Relaxed structures: CaScSe2

Films of CaScSe2 with (100) faces were cut to different thicknesses. Each has the bulk's composition, and bare surfaces. Indices refer to the conventional cell of the ordered crystal (P4/nmm). On the cubic axes of the simpler crystal in which Ca and Sc aren't told apart, (100) is of the type {110}. The in-plane lattice was held at the bulk's, and all atoms relaxed.

CaScSe2 (P4/nmm), relaxed in r2SCAN+rVV10:
{"group": "P4/nmm", "origin": 2, "cell": {"a": 4.0, "c": 11.342}, "sites": [["Ca", "2c", 0.25, 0.25, 0.8716], ["Sc", "2c", 0.25, 0.25, 0.3824], ["Se", "2c", 0.25, 0.25, 0.1345], ["Se", "2c", 0.25, 0.25, 0.619]]}

The (100) surface of CaScSe2 (P4/nmm), 4.0 Å film, relaxed in r2SCAN:
8
Lattice="4.0158 0 0 0 11.3944 0 0 0 14.9838" pbc="T T F"
Se 2.008 4.418 6.191
Se 2.008 9.74 6.476
Ca 2.008 1.453 6.627
Sc 2.008 7.011 7.148
Sc 0 4.384 7.835
Ca 0 9.942 8.356
Se 0 1.654 8.508
Se 0 6.976 8.793

The (100) surface of CaScSe2 (P4/nmm), 4.0 Å film, relaxed in PBEsol:
8
Lattice="3.9673 0 0 0 11.2488 0 0 0 14.9838" pbc="T T F"
Se 1.984 4.374 6.2
Se 1.984 9.617 6.468
Ca 1.984 1.431 6.627
Sc 1.984 6.942 7.134
Sc 0 4.307 7.849
Ca 0 9.818 8.356
Se 0 1.632 8.516
Se 0 6.875 8.784

The (100) surface of CaScSe2 (P4/nmm), 4.0 Å film, relaxed in r2SCAN+rVV10:
8
Lattice="3.9994 0 0 0 11.3438 0 0 0 14.9838" pbc="T T F"
Se 2 4.401 6.191
Se 2 9.701 6.478
Ca 2 1.437 6.612
Sc 2 6.99 7.143
Sc 0 4.354 7.841
Ca 0 9.907 8.372
Se 0 1.643 8.505
Se 0 6.943 8.793

The (100) surface of CaScSe2 (P4/nmm), 6.0 Å film, relaxed in r2SCAN:
12
Lattice="4.0158 0 0 0 11.3944 0 0 0 16.9675" pbc="T T F"
Se 2.008 9.799 6.333
Ca 2.008 1.386 6.497
Se 2.008 4.378 6.522
Sc 2.008 7.121 6.852
Se 0 1.528 8.484
Sc 0 4.378 8.484
Se 0 7.064 8.484
Ca 0 9.932 8.484
Sc 2.008 7.121 10.116
Se 2.008 4.378 10.446
Ca 2.008 1.386 10.47
Se 2.008 9.799 10.635

The (100) surface of CaScSe2 (P4/nmm), 6.0 Å film, relaxed in PBEsol:
12
Lattice="3.9673 0 0 0 11.2488 0 0 0 16.9675" pbc="T T F"
Se 1.984 9.666 6.341
Ca 1.984 1.373 6.514
Se 1.984 4.319 6.532
Sc 1.984 7.023 6.852
Se 0 1.515 8.484
Sc 0 4.323 8.484
Se 0 6.985 8.484
Ca 0 9.813 8.484
Sc 1.984 7.023 10.115
Se 1.984 4.319 10.436
Ca 1.984 1.373 10.453
Se 1.984 9.666 10.627

The (100) surface of CaScSe2 (P4/nmm), 6.0 Å film, relaxed in r2SCAN+rVV10:
12
Lattice="3.9994 0 0 0 11.3438 0 0 0 16.9675" pbc="T T F"
Se 2 9.754 6.335
Ca 2 1.38 6.49
Se 2 4.359 6.525
Sc 2 7.089 6.846
Se 0 1.52 8.484
Sc 0 4.353 8.484
Se 0 7.036 8.484
Ca 0 9.894 8.484
Sc 2 7.089 10.121
Se 2 4.359 10.443
Ca 2 1.38 10.477
Se 2 9.754 10.632

The (100) surface of CaScSe2 (P4/nmm), 7.9 Å film, relaxed in r2SCAN:
16
Lattice="4.0158 0 0 0 11.3944 0 0 0 18.9513" pbc="T T F"
Se 2.008 9.76 6.305
Ca 2.008 1.477 6.515
Se 2.008 4.444 6.461
Sc 2.008 7.102 6.986
Ca 0 9.959 8.333
Se 0 1.522 8.411
Sc 0 4.415 8.403
Se 0 7.111 8.658
Se 2.008 4.283 10.293
Sc 2.008 6.98 10.548
Se 2.008 9.872 10.54
Ca 2.008 1.436 10.618
Sc 0 4.292 11.966
Ca 0 9.918 12.436
Se 0 6.951 12.49
Se 0 1.635 12.646

The (100) surface of CaScSe2 (P4/nmm), 7.9 Å film, relaxed in PBEsol:
16
Lattice="3.9673 0 0 0 11.2488 0 0 0 18.9513" pbc="T T F"
Se 1.984 9.634 6.324
Ca 1.984 1.452 6.54
Se 1.984 4.387 6.482
Sc 1.984 7.015 7.012
Se 0 1.512 8.428
Sc 0 4.352 8.409
Ca 0 9.836 8.351
Se 0 7.021 8.677
Se 1.984 4.228 10.274
Sc 1.984 6.897 10.542
Se 1.984 9.737 10.523
Ca 1.984 1.413 10.6
Sc 0 4.234 11.939
Ca 0 9.797 12.412
Se 0 6.862 12.47
Se 0 1.615 12.627

The (100) surface of CaScSe2 (P4/nmm), 7.9 Å film, relaxed in r2SCAN+rVV10:
16
Lattice="3.9994 0 0 0 11.3438 0 0 0 18.9513" pbc="T T F"
Se 2 9.722 6.31
Ca 2 1.458 6.51
Se 2 4.421 6.466
Sc 2 7.073 6.984
Ca 0 9.917 8.344
Se 0 1.516 8.415
Sc 0 4.388 8.406
Se 0 7.079 8.661
Se 2 4.265 10.29
Sc 2 6.956 10.545
Se 2 9.828 10.536
Ca 2 1.427 10.607
Sc 0 4.27 11.967
Ca 0 9.885 12.442
Se 0 6.923 12.485
Se 0 1.622 12.641

The (100) surface of CaScSe2 (P4/nmm), 9.9 Å film, relaxed in r2SCAN:
20
Lattice="4.0158 0 0 0 11.3944 0 0 0 20.9351" pbc="T T F"
Se 2.008 9.706 6.283
Ca 2.008 1.421 6.414
Se 2.008 4.428 6.573
Sc 2.008 7.1 6.97
Ca 0 9.959 8.348
Se 0 1.532 8.361
Sc 0 4.36 8.498
Se 0 7.076 8.613
Ca 2.008 1.447 10.468
Se 2.008 4.302 10.468
Sc 2.008 7.031 10.468
Se 2.008 9.902 10.468
Se 0 7.076 12.322
Sc 0 4.36 12.437
Se 0 1.532 12.574
Ca 0 9.959 12.587
Sc 2.008 7.1 13.965
Se 2.008 4.428 14.362
Ca 2.008 1.421 14.521
Se 2.008 9.706 14.652

The (100) surface of CaScSe2 (P4/nmm), 9.9 Å film, relaxed in PBEsol:
20
Lattice="3.9673 0 0 0 11.2488 0 0 0 20.9351" pbc="T T F"
Se 1.984 9.584 6.31
Ca 1.984 1.406 6.463
Se 1.984 4.367 6.614
Sc 1.984 7.008 7.005
Se 0 1.516 8.388
Ca 0 9.835 8.373
Sc 0 4.298 8.543
Se 0 6.989 8.641
Ca 1.984 1.427 10.468
Se 1.984 4.247 10.468
Sc 1.984 6.946 10.468
Se 1.984 9.768 10.468
Se 0 6.989 12.294
Sc 0 4.298 12.392
Se 0 1.516 12.547
Ca 0 9.835 12.562
Sc 1.984 7.008 13.93
Se 1.984 4.367 14.321
Ca 1.984 1.406 14.472
Se 1.984 9.584 14.625

The (100) surface of CaScSe2 (P4/nmm), 9.9 Å film, relaxed in r2SCAN+rVV10:
20
Lattice="3.9994 0 0 0 11.3438 0 0 0 20.9351" pbc="T T F"
Se 2 9.668 6.291
Ca 2 1.409 6.411
Se 2 4.405 6.583
Sc 2 7.07 6.969
Se 0 1.524 8.368
Ca 0 9.919 8.356
Sc 0 4.336 8.509
Se 0 7.046 8.618
Ca 2 1.437 10.468
Se 2 4.284 10.468
Sc 2 7.008 10.468
Se 2 9.858 10.468
Se 0 7.046 12.317
Sc 0 4.336 12.426
Se 0 1.524 12.567
Ca 0 9.919 12.579
Sc 2 7.07 13.966
Se 2 4.405 14.352
Ca 2 1.409 14.524
Se 2 9.668 14.644
